Relaxed structures: TiAl3

In TiAl3, every Al atom was replaced by Co, Ru or Ag. Each began in the structure of TiAl3, and the atoms and the lattice relaxed within its symmetry.

TiAl3 (I4/mmm), relaxed in r2SCAN (our DFT code):
{"group": "I4/mmm", "cell": {"a": 3.824, "c": 8.565}, "sites": [["Al", "2b", 0, 0, 0.5], ["Al", "4d", 0, 0.5, 0.25], ["Ti", "2a", 0, 0, 0]]}

TiAl3 (I4/mmm), relaxed in TM (VASP):
{"group": "I4/mmm", "cell": {"a": 3.812, "c": 8.534}, "sites": [["Al", "2b", 0, 0, 0.5], ["Al", "4d", 0, 0.5, 0.25], ["Ti", "2a", 0, 0, 0]]}

TiAl3 (I4/mmm), relaxed in HSE06 (our DFT code):
{"group": "I4/mmm", "cell": {"a": 3.813, "c": 8.618}, "sites": [["Al", "2b", 0, 0, 0.5], ["Al", "4d", 0, 0.5, 0.25], ["Ti", "2a", 0, 0, 0]]}

TiCo3 (I4/mmm), spin-polarized, relaxed in r2SCAN (our DFT code) (doubtful):
{"group": "I4/mmm", "cell": {"a": 3.546, "c": 7.519}, "sites": [["Co", "2b", 0, 0, 0.5], ["Co", "4d", 0, 0.5, 0.25], ["Ti", "2a", 0, 0, 0]]}

TiCo3 (I4/mmm), spin-polarized, relaxed in LDA (VASP) (doubtful):
{"group": "I4/mmm", "cell": {"a": 3.512, "c": 6.932}, "sites": [["Co", "2b", 0, 0, 0.5], ["Co", "4d", 0, 0.5, 0.25], ["Ti", "2a", 0, 0, 0]]}

TiCo3 (I4/mmm), spin-polarized, relaxed in TM (VASP):
{"group": "I4/mmm", "cell": {"a": 3.545, "c": 7.337}, "sites": [["Co", "2b", 0, 0, 0.5], ["Co", "4d", 0, 0.5, 0.25], ["Ti", "2a", 0, 0, 0]]}

TiRu3 (I4/mmm), relaxed in r2SCAN (our DFT code):
{"group": "I4/mmm", "cell": {"a": 3.798, "c": 7.788}, "sites": [["Ru", "2b", 0, 0, 0.5], ["Ru", "4d", 0, 0.5, 0.25], ["Ti", "2a", 0, 0, 0]]}

TiRu3 (I4/mmm), relaxed in LDA (VASP):
{"group": "I4/mmm", "cell": {"a": 3.759, "c": 7.673}, "sites": [["Ru", "2b", 0, 0, 0.5], ["Ru", "4d", 0, 0.5, 0.25], ["Ti", "2a", 0, 0, 0]]}

TiRu3 (I4/mmm), relaxed in TM (VASP):
{"group": "I4/mmm", "cell": {"a": 3.802, "c": 7.77}, "sites": [["Ru", "2b", 0, 0, 0.5], ["Ru", "4d", 0, 0.5, 0.25], ["Ti", "2a", 0, 0, 0]]}

TiRu3 (I4/mmm), relaxed in HSE06 (our DFT code):
{"group": "I4/mmm", "cell": {"a": 3.778, "c": 7.735}, "sites": [["Ru", "2b", 0, 0, 0.5], ["Ru", "4d", 0, 0.5, 0.25], ["Ti", "2a", 0, 0, 0]]}

TiAg3 (I4/mmm), spin-polarized, relaxed in r2SCAN (our DFT code):
{"group": "I4/mmm", "cell": {"a": 4.148, "c": 7.917}, "sites": [["Ag", "2b", 0, 0, 0.5], ["Ag", "4d", 0, 0.5, 0.25], ["Ti", "2a", 0, 0, 0]]}

TiAg3 (I4/mmm), spin-polarized, relaxed in LDA (VASP):
{"group": "I4/mmm", "cell": {"a": 4.148, "c": 7.4}, "sites": [["Ag", "2b", 0, 0, 0.5], ["Ag", "4d", 0, 0.5, 0.25], ["Ti", "2a", 0, 0, 0]]}

TiAg3 (I4/mmm), spin-polarized, relaxed in TM (VASP):
{"group": "I4/mmm", "cell": {"a": 4.15, "c": 7.732}, "sites": [["Ag", "2b", 0, 0, 0.5], ["Ag", "4d", 0, 0.5, 0.25], ["Ti", "2a", 0, 0, 0]]}

TiAg3 (I4/mmm), spin-polarized, relaxed in HSE06 (our DFT code):
{"group": "I4/mmm", "cell": {"a": 4.134, "c": 8.185}, "sites": [["Ag", "2b", 0, 0, 0.5], ["Ag", "4d", 0, 0.5, 0.25], ["Ti", "2a", 0, 0, 0]]}

TiRu3 (I4/mmm), held on the lattice of TiAl3, relaxed in r2SCAN (our DFT code):
{"group": "I4/mmm", "cell": {"a": 3.824, "c": 8.565}, "sites": [["Ru", "2b", 0, 0, 0.5], ["Ru", "4d", 0, 0.5, 0.25], ["Ti", "2a", 0, 0, 0]]}

TiRu3 (I4/mmm), held on the lattice of TiAl3, relaxed in LDA (VASP):
{"group": "I4/mmm", "cell": {"a": 3.784, "c": 8.501}, "sites": [["Ru", "2b", 0, 0, 0.5], ["Ru", "4d", 0, 0.5, 0.25], ["Ti", "2a", 0, 0, 0]]}

TiRu3 (I4/mmm), held on the lattice of TiAl3, relaxed in TM (VASP):
{"group": "I4/mmm", "cell": {"a": 3.812, "c": 8.535}, "sites": [["Ru", "2b", 0, 0, 0.5], ["Ru", "4d", 0, 0.5, 0.25], ["Ti", "2a", 0, 0, 0]]}

TiRu3 (I4/mmm), held on the lattice of TiAl3, relaxed in HSE06 (our DFT code):
{"group": "I4/mmm", "cell": {"a": 3.813, "c": 8.618}, "sites": [["Ru", "2b", 0, 0, 0.5], ["Ru", "4d", 0, 0.5, 0.25], ["Ti", "2a", 0, 0, 0]]}
